Relaxed structures: Rb2NaHgF6

In Rb2NaHgF6, one Hg atom in 4 was replaced by Ag, Cd or In. All runs used one cell of 40 atoms, in which the atoms and the lattice relaxed.

Ag substituting for Hg in Rb2NaHgF6 (Fm-3m), 1 in 4, relaxed in r2SCAN:
{"group": "Pm-3m", "cell": {"a": 8.753}, "sites": [["Ag", "1b", 0.5, 0.5, 0.5], ["F", "6e", 0, 0, 0.2516], ["F", "6f", 0.2694, 0.5, 0.5], ["F", "12h", 0, 0.2508, 0.5], ["Hg", "3d", 0, 0, 0.5], ["Na", "1a", 0, 0, 0], ["Na", "3c", 0, 0.5, 0.5], ["Rb", "8g", 0.2455, 0.2455, 0.2455]]}

Ag substituting for Hg in Rb2NaHgF6 (Fm-3m), 1 in 4, relaxed in PBEsol:
{"group": "Pm-3m", "cell": {"a": 8.774}, "sites": [["Ag", "1b", 0.5, 0.5, 0.5], ["F", "6e", 0, 0, 0.2522], ["F", "6f", 0.27, 0.5, 0.5], ["F", "12h", 0, 0.2497, 0.5], ["Hg", "3d", 0, 0, 0.5], ["Na", "1a", 0, 0, 0], ["Na", "3c", 0, 0.5, 0.5], ["Rb", "8g", 0.245, 0.245, 0.245]]}

Cd substituting for Hg in Rb2NaHgF6 (Fm-3m), 1 in 4, relaxed in r2SCAN:
40
Lattice="0.0018 -8.6505 0.0131 0.01 -0.0128 8.8211 -8.8069 0.0022 -0.01" pbc="T T T"
Hg -4.407 -8.647 0.014
Na -0.004 -8.648 0.019
F -4.233 -6.563 0.032
F -6.631 -4.484 0.016
Na -4.408 -4.321 0.007
Hg -0.005 -4.323 0.012
F -8.636 -2.262 0.144
F -2.23 -0.185 0.058
F -8.762 -8.494 2.228
F -0.016 -4.457 2.2
F -4.398 -4.314 2.223
F -4.451 -0.019 2.172
Rb -6.535 -6.444 2.285
Rb -2.256 -6.441 2.288
Rb -6.533 -2.229 2.292
Rb -2.277 -2.219 2.274
F -0.016 -2.087 4.274
Na -4.402 -8.653 4.425
Hg 0.001 -8.654 4.43
F -2.164 -8.633 4.387
F -4.41 -6.478 4.41
F -6.595 -4.315 4.411
Cd -4.403 -4.328 4.418
F -2.211 -4.341 4.425
Na 0 -4.329 4.423
F -4.396 -2.177 4.426
F -6.643 -0.022 4.45
F -8.791 -6.568 4.562
Rb -2.274 -6.426 6.544
Rb -6.55 -2.215 6.548
Rb -6.53 -6.437 6.562
F -4.409 -4.341 6.613
F -8.791 -4.199 6.636
Rb -2.271 -2.212 6.551
F -0.045 -0.162 6.608
F -4.355 -8.636 6.664
F -0.17 -6.394 8.692
F -6.577 -8.47 8.778
F -2.175 -4.172 8.82
F -4.574 -2.093 8.804

Cd substituting for Hg in Rb2NaHgF6 (Fm-3m), 1 in 4, relaxed in PBEsol:
40
Lattice="-0.0191 -8.7626 0.0205 0.0243 -0.0205 8.7852 -8.7833 -0.0191 -0.0243" pbc="T T T"
Hg -4.416 -8.769 0.014
Na -0.025 -8.76 0.026
F -6.66 -4.644 0.004
Na -4.407 -4.388 0.004
Hg -0.015 -4.379 0.016
F -2.154 -4.133 0.004
F -4.164 -6.639 0.051
F -8.531 -2.279 0.227
F -2.266 -0.265 0.196
F -4.586 -0.037 2.135
F -0.037 -4.617 2.154
F -4.39 -4.375 2.217
F -8.614 -8.512 2.262
Rb -6.499 -6.517 2.277
Rb -2.258 -6.527 2.262
Rb -6.509 -2.286 2.298
Rb -2.288 -2.292 2.279
F -0.041 -2.138 4.144
F -2.152 -8.71 4.235
Na -4.404 -8.78 4.407
Hg -0.013 -8.77 4.419
F -4.429 -6.573 4.38
F -6.574 -4.369 4.386
Cd -4.395 -4.398 4.397
F -2.216 -4.428 4.408
Na -0.003 -4.389 4.409
F -4.36 -2.224 4.413
F -8.748 -6.659 4.649
F -6.638 -0.086 4.558
Rb -6.502 -6.505 6.514
Rb -2.281 -6.511 6.496
Rb -6.531 -2.27 6.531
Rb -2.29 -2.28 6.516
F -0.175 -0.285 6.531
F -4.4 -4.421 6.576
F -8.752 -4.18 6.639
F -4.203 -8.76 6.658
F -6.524 -8.532 8.597
F -0.258 -6.518 8.566
F -4.626 -2.158 8.743

In substituting for Hg in Rb2NaHgF6 (Fm-3m), 1 in 4, relaxed in r2SCAN:
{"group": "Pm-3m", "cell": {"a": 8.748}, "sites": [["F", "6e", 0, 0, 0.2529], ["F", "6f", 0.262, 0.5, 0.5], ["F", "12h", 0, 0.2479, 0.5], ["Hg", "3d", 0, 0, 0.5], ["In", "1b", 0.5, 0.5, 0.5], ["Na", "1a", 0, 0, 0], ["Na", "3c", 0, 0.5, 0.5], ["Rb", "8g", 0.2504, 0.2504, 0.2504]]}

In substituting for Hg in Rb2NaHgF6 (Fm-3m), 1 in 4, relaxed in PBEsol:
{"group": "Pm-3m", "cell": {"a": 8.77}, "sites": [["F", "6e", 0, 0, 0.2538], ["F", "6f", 0.2623, 0.5, 0.5], ["F", "12h", 0, 0.2471, 0.5], ["Hg", "3d", 0, 0, 0.5], ["In", "1b", 0.5, 0.5, 0.5], ["Na", "1a", 0, 0, 0], ["Na", "3c", 0, 0.5, 0.5], ["Rb", "8g", 0.2505, 0.2505, 0.2505]]}
